Relaxed structures: ZnGeN2

In ZnGeN2, every N atom was replaced by P, As or Sb. Each began in the structure of ZnGeN2, and the atoms and the lattice relaxed within its symmetry.

ZnGeN2 (R3m), relaxed in r2SCAN (VASP):
{"group": "R3m", "cell": {"a": 3.184, "c": 15.822}, "sites": [["Ge", "3a", 0, 0, 0.6097], ["N", "3a", 0, 0, 0.2314], ["N", "3a", 0, 0, 0.722], ["Zn", "3a", 0, 0, 0.0991]]}

ZnGeN2 (R3m), relaxed in PBEsol+D3(BJ) (VASP):
{"group": "R3m", "cell": {"a": 3.178, "c": 15.701}, "sites": [["Ge", "3a", 0, 0, 0.6093], ["N", "3a", 0, 0, 0.2302], ["N", "3a", 0, 0, 0.7237], ["Zn", "3a", 0, 0, 0.099]]}

ZnGeP2 (R3m), relaxed in r2SCAN (VASP):
{"group": "R3m", "cell": {"a": 3.851, "c": 18.748}, "sites": [["Ge", "3a", 0, 0, 0.6106], ["P", "3a", 0, 0, 0.2251], ["P", "3a", 0, 0, 0.7309], ["Zn", "3a", 0, 0, 0.0956]]}

ZnGeP2 (R3m), relaxed in PBEsol (GPAW):
{"group": "R3m", "cell": {"a": 3.846, "c": 18.669}, "sites": [["Ge", "3a", 0, 0, 0.5546], ["P", "3a", 0, 0, 0.4328], ["P", "3a", 0, 0, 0.9406], ["Zn", "3a", 0, 0, 0.0693]]}

ZnGeAs2 (R3m), relaxed in r2SCAN (VASP):
{"group": "R3m", "cell": {"a": 4.021, "c": 19.526}, "sites": [["As", "3a", 0, 0, 0.4324], ["As", "3a", 0, 0, 0.9404], ["Ge", "3a", 0, 0, 0.5543], ["Zn", "3a", 0, 0, 0.0702]]}

ZnGeSb2 (R3m), relaxed in r2SCAN (VASP):
{"group": "R3m", "cell": {"a": 4.342, "c": 21.079}, "sites": [["Ge", "3a", 0, 0, 0.6096], ["Sb", "3a", 0, 0, 0.2234], ["Sb", "3a", 0, 0, 0.7341], ["Zn", "3a", 0, 0, 0.0951]]}

ZnGeSb2 (R3m), relaxed in PBEsol (GPAW):
{"group": "R3m", "cell": {"a": 4.317, "c": 20.886}, "sites": [["Ge", "3a", 0, 0, 0.6094], ["Sb", "3a", 0, 0, 0.2229], ["Sb", "3a", 0, 0, 0.7348], ["Zn", "3a", 0, 0, 0.0951]]}

ZnGeSb2 (R3m), relaxed in PBEsol+D3(BJ) (VASP):
{"group": "R3m", "cell": {"a": 4.282, "c": 20.655}, "sites": [["Ge", "3a", 0, 0, 0.6093], ["Sb", "3a", 0, 0, 0.2224], ["Sb", "3a", 0, 0, 0.7355], ["Zn", "3a", 0, 0, 0.0949]]}
